Relaxed structures from a DFT study of Sb on In's site in InP (F-43m)

They can include metastable forms, forms that only their symmetry keeps from distorting, and reference structures, such as a clean host or a free molecule. Many lattices were held, and may come from another functional.

A supercell with the defect (31 In, 32 P and 1 Sb atoms, charge +2), relaxed in r2SCAN:
64
Lattice="0 11.8937 0 -11.8937 0 0 0 0 11.8937" pbc="T T T"
Sb -0.001 -0.001 0.001
In -5.948 5.946 0.002
In -0.001 5.946 0.001
In -5.948 11.892 0.001
In -2.997 2.995 0.055
In -8.898 8.896 0.054
P -10.429 1.465 1.462
P -4.475 1.489 1.487
P -7.442 4.452 1.487
P -1.486 4.477 1.486
P -10.405 7.419 1.486
P -4.449 7.445 1.486
P -7.417 10.407 1.486
P -1.463 10.432 1.462
In -2.998 0.053 2.998
In -5.952 2.981 2.983
In -0.054 2.996 2.998
In -8.913 5.942 2.983
In -2.983 5.95 2.983
In -11.841 8.897 2.997
In -5.943 8.911 2.983
In -8.898 11.839 2.997
P -7.442 1.488 4.449
P -10.405 4.452 4.45
P -1.486 7.444 4.449
P -4.449 10.407 4.45
P -1.486 1.489 4.475
P -4.461 4.463 4.461
P -7.431 7.433 4.461
P -10.405 10.407 4.475
In -0.001 -0.001 5.948
In -8.913 2.981 5.943
In -5.948 5.946 5.948
In -0.001 5.946 5.948
In -2.983 8.911 5.943
In -5.948 11.892 5.948
In -2.983 2.981 5.952
In -8.913 8.911 5.952
P -10.405 1.489 7.417
P -4.45 1.489 7.442
P -7.431 4.463 7.431
P -1.487 4.451 7.442
P -10.405 7.444 7.442
P -4.461 7.433 7.431
P -7.443 10.407 7.442
P -1.486 10.407 7.417
In -8.898 0.053 8.898
In -11.841 2.996 8.898
In -5.943 2.981 8.913
In -2.983 5.942 8.913
In -8.913 5.95 8.913
In -5.952 8.911 8.913
In -0.054 8.896 8.898
In -2.998 11.839 8.898
P -7.416 1.489 10.405
P -1.462 1.465 10.428
P -10.405 4.477 10.405
P -4.449 4.451 10.405
P -7.442 7.444 10.405
P -1.486 7.419 10.405
P -10.429 10.431 10.429
P -4.475 10.407 10.405
In -8.897 2.996 11.841
In -2.997 8.896 11.841

A supercell with the defect (107 In, 108 P and 1 Sb atoms, charge +2), relaxed in r2SCAN:
216
Lattice="0 17.8406 0 -17.8406 0 0 0 0 17.8406" pbc="T T T"
In -11.865 0 0
In -5.977 -0.001 0
In -8.92 2.979 0
In -5.942 5.941 0.001
In 0.001 5.976 0
In -14.861 8.921 -0.001
In -2.979 8.92 0
In -11.899 11.899 0.001
In -0.001 11.864 0.001
In -8.921 14.861 0
Sb -0.003 17.838 0.003
In -2.999 2.998 0.059
In -14.843 14.842 0.059
P -16.378 1.463 1.46
P -10.4 1.489 1.489
P -4.484 1.487 1.488
P -13.396 4.445 1.49
P -7.435 4.463 1.485
P -1.487 4.484 1.487
P -16.351 7.441 1.488
P -10.412 7.429 1.484
P -4.463 7.435 1.485
P -13.377 10.406 1.485
P -7.43 10.41 1.485
P -1.49 10.4 1.49
P -16.354 13.357 1.488
P -10.405 13.377 1.485
P -4.447 13.394 1.493
P -13.356 16.354 1.487
P -7.44 16.351 1.49
P -1.466 16.375 1.465
In -8.921 0 2.979
In -3.001 0.057 3.001
In -11.886 2.972 2.972
In -5.966 2.989 2.989
In -0.059 2.998 2.999
In -14.869 5.955 2.972
In -8.923 5.951 2.974
In -2.989 5.965 2.989
In -11.89 8.918 2.974
In -5.952 8.921 2.975
In 0 8.92 2.979
In -14.852 11.875 2.989
In -8.919 11.889 2.975
In -2.974 11.884 2.974
In -17.784 14.839 3.001
In -11.875 14.852 2.989
In -5.957 14.867 2.974
In -14.843 17.781 2.999
P -13.396 1.491 4.443
P -16.35 4.444 4.444
P -1.493 13.394 4.447
P -4.447 16.348 4.447
P -7.436 1.485 4.463
P -1.488 1.487 4.484
P -10.409 4.459 4.458
P -4.463 4.463 4.463
P -13.382 7.432 4.458
P -7.435 7.434 4.46
P -1.485 7.435 4.463
P -16.356 10.405 4.463
P -10.406 10.405 4.46
P -4.461 10.407 4.461
P -13.378 13.377 4.463
P -7.434 13.38 4.461
P -16.354 16.353 4.484
P -10.406 16.355 4.463
In -11.899 -0.001 5.941
In -5.943 0.002 5.943
In -11.893 5.948 5.947
In -0.001 5.941 5.941
In -8.921 8.92 5.949
In -17.838 11.897 5.943
In -5.949 11.891 5.949
In 0 -0.001 5.977
In -14.868 2.972 5.954
In -8.923 2.975 5.951
In -2.989 2.989 5.966
In -5.952 5.952 5.952
In -14.865 8.918 5.951
In -2.975 8.921 5.952
In -11.888 11.888 5.952
In -14.852 14.851 5.966
In -8.919 14.866 5.952
In -2.974 14.867 5.957
P -16.351 1.489 7.44
P -10.412 1.485 7.428
P -4.463 1.485 7.436
P -13.381 4.459 7.431
P -7.435 4.46 7.435
P -1.485 4.463 7.435
P -16.356 7.429 7.428
P -10.408 7.433 7.433
P -4.46 7.434 7.435
P -13.381 10.406 7.435
P -7.434 10.406 7.434
P -1.485 10.41 7.43
P -16.356 13.377 7.436
P -10.406 13.38 7.435
P -4.461 13.38 7.434
P -13.377 16.355 7.435
P -7.43 16.356 7.43
P -1.49 16.351 7.441
In -14.861 0.001 8.92
In -8.921 0.002 8.921
In -2.979 0 8.921
In -11.889 2.976 8.917
In -5.951 2.975 8.923
In 0.001 2.979 8.92
In -8.92 5.95 8.92
In -14.865 5.952 8.917
In -2.974 5.951 8.923
In -17.839 8.92 8.921
In -11.891 8.921 8.92
In -5.949 8.92 8.921
In -14.865 11.89 8.923
In -8.921 11.891 8.921
In -2.975 11.889 8.919
In -11.89 14.866 8.923
In -5.952 14.866 8.919
In 0 14.861 8.921
P -13.377 1.486 10.404
P -7.428 1.485 10.412
P -1.488 1.489 10.4
P -16.355 4.464 10.404
P -10.405 4.461 10.405
P -4.458 4.459 10.409
P -13.38 7.436 10.405
P -7.433 7.433 10.408
P -1.484 7.429 10.412
P -16.356 10.412 10.412
P -10.408 10.408 10.408
P -4.46 10.405 10.406
P -13.382 13.382 10.409
P -7.435 13.38 10.406
P -1.485 13.377 10.405
P -16.351 16.352 10.4
P -10.412 16.357 10.412
P -4.463 16.355 10.405
In -11.898 0.003 11.898
In -5.941 -0.001 11.899
In 0 0 11.865
In -14.85 2.99 11.873
In -8.917 2.976 11.889
In -2.971 2.972 11.886
In -17.837 5.942 11.898
In -5.947 5.948 11.893
In -11.887 5.954 11.887
In -14.865 8.924 11.889
In -8.92 8.921 11.891
In -2.974 8.918 11.89
In -11.893 11.894 11.893
In -5.952 11.888 11.889
In -0.001 11.899 11.899
In -14.869 14.869 11.886
In -8.923 14.866 11.89
In -2.989 14.852 11.875
P -16.352 1.489 13.355
P -10.404 1.486 13.377
P -4.443 1.491 13.396
P -1.49 4.445 13.396
P -13.376 4.465 13.376
P -7.431 4.459 13.381
P -16.355 7.437 13.377
P -10.405 7.436 13.38
P -4.458 7.432 13.382
P -13.381 10.41 13.381
P -7.435 10.406 13.381
P -1.485 10.406 13.377
P -16.35 13.397 13.396
P -10.409 13.382 13.382
P -4.463 13.378 13.378
P -13.396 16.35 13.396
P -7.435 16.356 13.377
P -1.487 16.354 13.356
In -14.841 0.061 14.841
In -17.78 3 14.841
In -0.059 14.842 14.843
In -2.999 17.782 14.842
In -8.92 0.001 14.861
In -11.873 2.99 14.85
In -5.954 2.972 14.868
In -14.85 5.967 14.85
In -8.917 5.952 14.865
In -2.972 5.955 14.869
In -11.889 8.924 14.865
In -5.951 8.918 14.865
In 0 8.921 14.861
In -14.868 11.887 14.868
In -8.923 11.89 14.865
In -2.989 11.875 14.852
In -11.886 14.869 14.869
In -5.966 14.852 14.852
P -4.444 4.444 16.35
P -13.396 13.397 16.349
P -13.355 1.489 16.352
P -7.44 1.489 16.351
P -1.46 1.463 16.378
P -16.352 4.486 16.352
P -10.404 4.464 16.355
P -13.377 7.437 16.355
P -7.428 7.429 16.356
P -1.488 7.441 16.351
P -16.352 10.401 16.351
P -10.412 10.412 16.356
P -4.463 10.405 16.356
P -7.436 13.377 16.355
P -1.488 13.357 16.354
P -16.378 16.381 16.378
P -10.4 16.352 16.351
P -4.484 16.353 16.354
In -14.841 3 17.78
In -11.898 5.942 17.837
In -8.921 8.92 17.839
In -5.943 11.897 17.838
In -3.001 14.839 17.784

A supercell with the defect (31 In, 32 P and 1 Sb atoms, charge +2), relaxed in HSE06 with r2SCAN's correction to the forces for the k-mesh:
64
Lattice="0 11.8446 0 -11.8446 0 0 0 0 11.8446" pbc="T T T"
In -5.923 -0.001 0.001
In -5.923 5.921 0.003
In -0.001 5.921 0.001
In -2.985 2.983 0.055
In -8.861 8.859 0.056
P -10.39 1.455 1.453
P -4.457 1.482 1.481
P -7.413 4.432 1.48
P -1.481 4.458 1.48
P -10.363 7.388 1.481
P -4.43 7.415 1.479
P -7.387 10.364 1.481
P -1.452 10.394 1.451
In -2.984 0.055 2.985
In -5.928 2.968 2.97
In -0.056 2.983 2.986
In -8.877 5.917 2.971
In -2.97 5.927 2.97
In -11.791 8.862 2.983
In -5.918 8.875 2.97
In -8.862 11.789 2.985
P -7.412 1.481 4.431
P -10.363 4.432 4.431
P -4.442 4.444 4.442
P -7.4 7.403 4.442
P -1.479 7.415 4.429
P -4.43 10.365 4.43
P -1.48 1.482 4.457
P -10.362 10.364 4.457
In 0 -0.001 5.924
In -8.876 2.968 5.919
In -2.97 2.968 5.928
In -5.922 5.922 5.923
In -0.002 5.922 5.923
In -8.876 8.874 5.928
In -2.97 8.875 5.917
In -5.923 11.842 5.923
P -10.362 1.482 7.387
P -4.431 1.481 7.412
P -7.4 4.445 7.4
P -1.48 4.432 7.413
P -10.363 7.413 7.412
P -4.442 7.403 7.4
P -7.413 10.364 7.413
P -1.48 10.364 7.386
In -8.861 0.053 8.861
In -11.791 2.983 8.861
In -5.919 2.969 8.876
In -8.876 5.926 8.876
In -2.971 5.917 8.876
In -5.928 8.874 8.876
In -0.056 8.859 8.862
In -2.986 11.788 8.861
P -7.387 1.482 10.362
P -1.453 1.454 10.389
P -4.431 4.432 10.364
P -10.362 4.458 10.362
P -7.412 7.413 10.364
P -1.48 7.388 10.362
P -10.39 10.391 10.39
P -4.457 10.364 10.362
Sb -11.843 0.001 11.843
In -8.861 2.984 11.791
In -2.984 8.861 11.79

A supercell with the defect (31 In, 32 P and 1 Sb atoms, charge +2), relaxed in PBEsol with r2SCAN's correction to the forces for the k-mesh:
64
Lattice="0 11.8636 0 -11.8636 0 0 0 0 11.8636" pbc="T T T"
In -5.932 0 0
Sb 0 0 0
In -5.932 5.931 0
In 0 5.931 0
In -2.988 2.985 0.054
In -8.877 8.875 0.055
P -10.398 1.467 1.463
P -4.465 1.485 1.484
P -7.423 4.441 1.483
P -1.483 4.467 1.482
P -10.379 7.399 1.484
P -4.439 7.425 1.484
P -7.396 10.381 1.483
P -1.464 10.402 1.463
In -2.989 0.052 2.99
In -5.938 2.974 2.975
In -0.055 2.986 2.989
In -8.891 5.926 2.976
In -2.975 5.934 2.975
In -11.813 8.876 2.988
In -5.929 8.888 2.976
In -8.878 11.809 2.988
P -7.424 1.484 4.438
P -10.379 4.44 4.438
P -4.45 4.451 4.45
P -1.484 7.425 4.438
P -4.439 10.379 4.439
P -1.484 1.485 4.465
P -7.412 7.413 4.45
P -10.379 10.38 4.465
In -5.932 0 5.932
In 0 0 5.932
In -8.889 2.974 5.928
In -2.975 2.974 5.938
In -5.931 5.932 5.932
In 0 5.931 5.932
In -8.89 8.888 5.938
In -2.975 8.888 5.929
P -10.378 1.486 7.396
P -4.438 1.485 7.424
P -1.483 4.441 7.423
P -7.41 4.453 7.411
P -10.379 7.425 7.424
P -4.45 7.414 7.413
P -7.424 10.381 7.423
P -1.482 10.38 7.396
In -8.877 0.053 8.877
In -11.811 2.987 8.876
In -5.928 2.974 8.89
In -8.889 5.935 8.889
In -2.976 5.926 8.891
In -5.938 8.888 8.89
In -0.054 8.875 8.878
In -2.989 11.808 8.876
P -7.396 1.486 10.378
P -1.463 1.466 10.396
P -4.438 4.44 10.379
P -10.378 4.467 10.378
P -7.424 7.425 10.379
P -1.484 7.398 10.379
P -10.397 10.4 10.398
P -4.465 10.38 10.379
In -8.876 2.987 11.811
In -2.989 8.875 11.812
